Orthorhombic TmMn5Ga7 from first principles

The starting structure is that of TmFe5Al7 (Imm2), with Fe replaced by Mn, and Al replaced by Ga.

VASP relaxed the atoms and the lattice in PBE, with PBE PAW potentials (Mn_pv, Ga_d, Tm_3), a 520 eV cutoff, Gaussian smearing of 0.1 eV and 6×6×6 k-points along the computed cell's own vectors. The spins are collinear and spin–orbit coupling is left out, so no moment has an orbital part. An atom's moment is the part within a sphere round it, so the atoms' moments needn't add up to the cell's. In a test, such moments on V to Ni lay typically 0.2 to 0.4 μB from measured ordered moments. In a test, a search of spin orders like the one below ended with antiparallel spins for three in four known antiferromagnets, and with parallel ones for seven in eight ferromagnets.

Computing times, on virtual CPUs of a shared Intel Xeon server
Method | k-points | Work | Runs | Total CPU time
PBE (VASP) | 6×6×6 | 1 cell of 13 atoms, relaxed | 6 | 12 h
A total includes any relaxation, mostly from another method's geometry, and further runs for band edges, spin states, other properties or references, whose cells and meshes can differ.

The 4f electrons of Tm are frozen in the core, as in Tm³⁺, so no computed moment includes theirs. By Hund's rules the free ion has 7 μB, from spin and orbit together, and a crystal's field can lower that. The PBE formation energy is against the pure elements, each relaxed by the same method, and has no fitted corrections. In a test on known compounds, such values lay typically 0.05 eV per atom from measured enthalpies, and over 0.18 in one case of ten. It doesn't show whether the crystal is stable against other compounds.

Net spin moment of the 13-atom cell, without the 4f electrons of Tm: PBE gives 8.91 μB
Formation energy: PBE gives −0.228 eV/atom
Volume: PBE gives 14.89 Å³ per atom

In PBE the state given has parallel spins, and no gap or one of under 0.1 eV. Its spins started with sizes of 4 μB on Mn. The crystal was first relaxed from a start with parallel spins, and two other patterns of signs were then tried at that geometry. The first state is the one given. The nearest other had antiparallel spins that cancel, and lay 2 meV per atom of Mn above it. So small a difference leaves the true order open. The relaxation kept the symmetry of the atoms and their starting spins. Any distortions of under 0.02 Å were then averaged out.

The crystal is orthorhombic, Imm2 (No. 44), with a = 5.154 Å, b = 8.644 Å, c = 8.689 Å. These and the sites are of the conventional cell, and the computed one has 13 atoms.

Element | Site | Position | Spin moment in PBE, without the 4f electrons of Tm (μB)
Mn | 8e | 0.2541, 0.2503, 0.2503 | 2.01
Mn | 2b | 0, 1/2, 0.2598 | 1.51
Ga | 2a | 0, 0, 0.3322 | −0.06
Ga | 2a | 0, 0, 0.6721 | −0.07
Ga | 4d | 0, 0.3384, 0.0103 | −0.06
Ga | 2b | 1/2, 0, 0.2337 | −0.07
Ga | 4d | 0, 0.2995, 0.4925 | −0.08
Tm | 2a | 0, 0, 0.9963 | −0.23